Relaxed structures: BaZrO3

In BaZrO3, one Ba atom in 7 was replaced by Ca or Rb. All runs used one cell of 35 atoms, in which the atoms and the lattice relaxed.

Ca substituting for Ba in BaZrO3 (Pm-3m), 1 in 7, relaxed in r2SCAN (VASP) (doubtful: the result may have an error that comes from the set-up or the analysis):
35
Lattice="4.2139 -4.1942 -4.1999 -4.1935 0.0033 -8.3826 8.4078 4.1863 -0.012" pbc="T T T"
O 4.282 0.03 -10.503
O 8.513 0.064 -10.5
Ca 1.575 -2.026 -10.373
O 0.066 -2.09 -8.484
O 2.123 -0.11 -8.483
O 2.13 -4.127 -8.44
O 4.338 -2.106 -8.387
O -2.073 -0.046 -8.428
Zr -0.019 0.036 -8.367
Zr 4.187 -0.037 -8.423
O 6.333 0.024 -8.411
Zr 8.411 -0.001 -8.395
O 4.179 2.087 -8.356
Ba 2.087 -2.103 -6.312
Ba 6.292 -2.098 -6.293
O 0.107 -0.051 -6.31
O 4.205 -0.046 -6.302
O 8.452 0.037 -6.316
Ba 2.086 2.098 -6.293
Ba 6.297 2.1 -6.305
Zr -0.014 0.016 -4.219
O 2.13 -0.046 -4.172
Zr 4.207 -0.01 -4.208
O 6.329 -0.008 -4.223
Zr 8.397 -0.01 -4.194
O 10.537 0.047 -4.2
O 4.234 2.094 -4.212
O 8.39 2.098 -4.204
O 4.338 -2.103 -4.105
O 4.291 -0.072 -2.11
O 0 0.019 -2.098
Ba 6.306 2.074 -2.109
Ba 10.462 2.094 -2.121
O 4.304 2.091 -0.082
Zr 8.401 4.183 -0.014

Ca substituting for Ba in BaZrO3 (Pm-3m), 1 in 7, relaxed in PBEsol (Quantum ESPRESSO) (doubtful: the result may have an error that comes from the set-up or the analysis):
35
Lattice="4.195 -4.173 -4.1784 -4.1763 0.004 -8.342 8.3713 4.1656 -0.0113" pbc="T T T"
O 4.265 0.037 -10.45
O 8.499 0.075 -10.446
Ca 1.508 -2.022 -10.344
O 2.12 -4.139 -8.372
O 0.09 -2.078 -8.45
O -2.062 -0.062 -8.405
O 2.114 -0.086 -8.418
Zr 4.162 -0.036 -8.381
O 6.306 0.035 -8.372
Zr 8.369 0 -8.351
O 4.329 -2.096 -8.341
Zr -0.023 0.038 -8.327
O 4.165 2.078 -8.301
Ba 2.068 -2.093 -6.284
Ba 6.255 -2.086 -6.262
O 0.102 -0.056 -6.279
O 4.194 -0.054 -6.269
O 8.417 0.048 -6.284
Ba 2.069 2.084 -6.267
Ba 6.263 2.089 -6.271
Zr -0.02 0.014 -4.197
Zr 4.183 -0.007 -4.19
O 6.302 0.018 -4.215
Zr 8.355 -0.007 -4.173
O 10.493 0.044 -4.175
O 4.201 2.085 -4.193
O 8.374 2.088 -4.179
O 4.342 -2.093 -4.073
O 2.122 -0.052 -4.149
O 4.292 -0.077 -2.101
O 0.007 0.022 -2.085
Ba 6.273 2.065 -2.101
Ba 10.403 2.084 -2.11
O 4.282 2.083 -0.092
Zr 8.362 4.159 -0.015
